Relaxed structures: Mn3Ga

In Mn3Ga, every Mn atom was replaced by Ti, Fe or Ru. Each began in the structure of Mn3Ga, and the atoms and the lattice relaxed within its symmetry.

Mn3Ga (I4/mmm), spin-polarized, relaxed in PBEsol (GPAW):
{"group": "I4/mmm", "cell": {"a": 3.727, "c": 6.955}, "sites": [["Ga", "2a", 0, 0, 0], ["Mn", "2b", 0, 0, 0.5], ["Mn", "4d", 0, 0.5, 0.25]]}

Mn3Ga (I4/mmm), spin-polarized, relaxed in LDA (VASP) (doubtful):
{"group": "I4/mmm", "cell": {"a": 3.535, "c": 7.108}, "sites": [["Ga", "2a", 0, 0, 0], ["Mn", "2b", 0, 0, 0.5], ["Mn", "4d", 0, 0.5, 0.25]]}

Ti3Ga (I4/mmm), relaxed in LDA (VASP):
{"group": "I4/mmm", "cell": {"a": 3.829, "c": 8.297}, "sites": [["Ga", "2a", 0, 0, 0], ["Ti", "2b", 0, 0, 0.5], ["Ti", "4d", 0, 0.5, 0.25]]}

Fe3Ga (I4/mmm), spin-polarized, not the ground state, relaxed in PBEsol (GPAW):
{"group": "I4/mmm", "cell": {"a": 3.49, "c": 7.483}, "sites": [["Fe", "2b", 0, 0, 0.5], ["Fe", "4d", 0, 0.5, 0.25], ["Ga", "2a", 0, 0, 0]]}

Fe3Ga (I4/mmm), spin-polarized, not the ground state, relaxed in LDA (VASP):
{"group": "I4/mmm", "cell": {"a": 3.426, "c": 7.277}, "sites": [["Fe", "2b", 0, 0, 0.5], ["Fe", "4d", 0, 0.5, 0.25], ["Ga", "2a", 0, 0, 0]]}

Ru3Ga (I4/mmm), relaxed in LDA (VASP):
{"group": "I4/mmm", "cell": {"a": 3.681, "c": 7.824}, "sites": [["Ga", "2a", 0, 0, 0], ["Ru", "2b", 0, 0, 0.5], ["Ru", "4d", 0, 0.5, 0.25]]}

Ru3Ga (I4/mmm), held on the lattice of Mn3Ga, relaxed in PBEsol (GPAW):
{"group": "I4/mmm", "cell": {"a": 3.727, "c": 6.955}, "sites": [["Ga", "2a", 0, 0, 0], ["Ru", "2b", 0, 0, 0.5], ["Ru", "4d", 0, 0.5, 0.25]]}

Ru3Ga (I4/mmm), held on the lattice of Mn3Ga, relaxed in LDA (VASP):
{"group": "I4/mmm", "cell": {"a": 3.535, "c": 7.108}, "sites": [["Ga", "2a", 0, 0, 0], ["Ru", "2b", 0, 0, 0.5], ["Ru", "4d", 0, 0.5, 0.25]]}
